Relaxed structures: SiC

In SiC, a fraction x of the Si atoms was replaced by Mo. Every composition used one cell of 8 atoms with 4 of these sites, and the atoms and the lattice relaxed.

Mo3SiC4 (P-43m), relaxed in PBE (VASP):
{"group": "P-43m", "cell": {"a": 4.621}, "sites": [["C", "4e", 0.2644, 0.2644, 0.2644], ["Mo", "3d", 0, 0, 0.5], ["Si", "1b", 0.5, 0.5, 0.5]]}

MoC (F-43m), relaxed in PBE (VASP):
{"group": "F-43m", "cell": {"a": 4.686}, "sites": [["C", "4a", 0, 0, 0], ["Mo", "4c", 0.25, 0.25, 0.25]]}
